Relaxed structures: BiSbGa2Te6

A uniaxial stress strained BiSbGa2Te6 along [010]. Positive strain is tensile. Indices refer to the conventional cell of the ordered crystal (Pm). The atoms and the rest of the lattice relaxed, so that the only stress is the imposed one.

BiSbGa2Te6 (Pm), -0.75% uniaxial strain along [010], relaxed in PBE+D3(BJ) (GPAW):
{"group": "Pm", "cell": {"a": 7.277, "b": 4.084, "c": 10.04, "beta": 103.37}, "sites": [["Bi", "1b", 0.8992, 0.5, 0.2082], ["Ga", "1a", 0.3923, 0, 0.1856], ["Ga", "1a", 0.598, 0, 0.8109], ["Sb", "1b", 0.1028, 0.5, 0.7945], ["Te", "1a", 0.0061, 0, 0.9964], ["Te", "1a", 0.2311, 0, 0.6244], ["Te", "1a", 0.7588, 0, 0.3786], ["Te", "1b", 0.3091, 0.5, 0.35], ["Te", "1b", 0.5001, 0.5, 0.9967], ["Te", "1b", 0.7025, 0.5, 0.6549]]}

BiSbGa2Te6 (Pm), -1.5% uniaxial strain along [010], relaxed in PBE+D3(BJ) (GPAW):
{"group": "Pm", "cell": {"a": 7.287, "b": 4.053, "c": 10.08, "beta": 103.49}, "sites": [["Bi", "1b", 0.8997, 0.5, 0.2086], ["Ga", "1a", 0.3921, 0, 0.1845], ["Ga", "1a", 0.5969, 0, 0.8111], ["Sb", "1b", 0.1025, 0.5, 0.7946], ["Te", "1a", 0.0065, 0, 0.9965], ["Te", "1a", 0.2307, 0, 0.6243], ["Te", "1a", 0.759, 0, 0.3787], ["Te", "1b", 0.3097, 0.5, 0.3494], ["Te", "1b", 0.5005, 0.5, 0.9967], ["Te", "1b", 0.7024, 0.5, 0.6555]]}

BiSbGa2Te6 (Pm), -2.25% uniaxial strain along [010], relaxed in PBE+D3(BJ) (GPAW):
{"group": "Pm", "cell": {"a": 7.296, "b": 4.022, "c": 10.123, "beta": 103.6}, "sites": [["Bi", "1b", 0.9003, 0.5, 0.2093], ["Ga", "1a", 0.3915, 0, 0.1832], ["Ga", "1a", 0.5954, 0, 0.8112], ["Sb", "1b", 0.1023, 0.5, 0.7948], ["Te", "1a", 0.0071, 0, 0.9965], ["Te", "1a", 0.2302, 0, 0.6243], ["Te", "1a", 0.7591, 0, 0.3788], ["Te", "1b", 0.3104, 0.5, 0.3487], ["Te", "1b", 0.5012, 0.5, 0.9968], ["Te", "1b", 0.7024, 0.5, 0.6563]]}

BiSbGa2Te6 (Pm), -2.25% uniaxial strain along [010], other dimensions held, relaxed in PBE+D3(BJ) (GPAW):
{"group": "Pm", "cell": {"a": 7.267, "b": 4.022, "c": 10.0, "beta": 103.24}, "sites": [["Bi", "1b", 0.8992, 0.5, 0.2096], ["Ga", "1a", 0.3925, 0, 0.1845], ["Ga", "1a", 0.598, 0, 0.8118], ["Sb", "1b", 0.1027, 0.5, 0.7928], ["Te", "1a", 0.0058, 0, 0.9961], ["Te", "1a", 0.2319, 0, 0.6212], ["Te", "1a", 0.7587, 0, 0.3821], ["Te", "1b", 0.3086, 0.5, 0.3508], ["Te", "1b", 0.4999, 0.5, 0.997], ["Te", "1b", 0.7027, 0.5, 0.654]]}
